Mo2RuNi (Imm2)

The starting structure is that of Ru (P6_3/mmc), with 1/2 of the Ru replaced by Mo and 1/4 of the Ru replaced by Ni in one ordered arrangement.

The geometry is from PBE (VASP, 450 eV cutoff) under symmetry constraints.

Computing times, on virtual CPUs of a shared server
Method | k-points | One run
PBE (VASP) | 12×12×12 | 3.4 min on 1 CPU
r2SCAN (VASP) | 12×12×12 | 5.7 min on 2 CPUs
One run is the wall time to compute the 4-atom cell from scratch, at fixed geometry with those k-points, plus any analysis of its bands, orbitals and charges, which differs between methods.

The properties listed below are for a state with no moment on Ni. The plasma energy is the unscreened one, from the bands' slopes on the Fermi surface, which was sampled on a fine grid of its own, and not on the k-mesh. It is not the plasmon's energy, which is shifted by transitions between bands. Among metals that have been measured, Drude fits to optical data mostly come within 10% of such values for simple and noble metals. They are up to about 40% lower for transition metals and their compounds, and lower still for strongly correlated ones. The mean over directions is a root mean square. The product ρλ of resistivity and mean free path follows from the Fermi surface alone, which was sampled on a fine grid of its own, and not on the k-mesh. It assumes one mean free path λ for all electrons, and gives neither ρ nor λ by itself. The smaller it is, the less resistivity a thin film's or wire's surfaces add. As a guide to real films it is rough: among metals that have been measured, fits to resistivity against thickness match it for some, and are larger for most, at times tenfold. The mean over directions is a harmonic one.

{"space_group": "Imm2 (No. 44)", "abc_angstrom": [2.895, 8.672, 4.504], "angles": [90, 90, 90], "sites": [["Ni", "2b", 0, 0.5, 0.3237], ["Mo", "4d", 0, 0.2451, 0.6797], ["Ru", "2a", 0, 0, 0.3168]]}

Property | PBE
Formation energy (eV/atom) | 0.109
Volume per atom (Å³) | 14.14
Drude plasma energy (mean over directions), in eV | 5.40
Resistivity times mean free path, ρλ (mean over directions), in 10⁻¹⁶ Ω m² | 7.43

It has no band gap in PBE, and the states at the Fermi level are mainly Mo d, Ru d and Ni d. The machine-learned potential SevenNet-0 has no result, as it relaxes the parent to another structure.

In PBE it is unstable against its elements.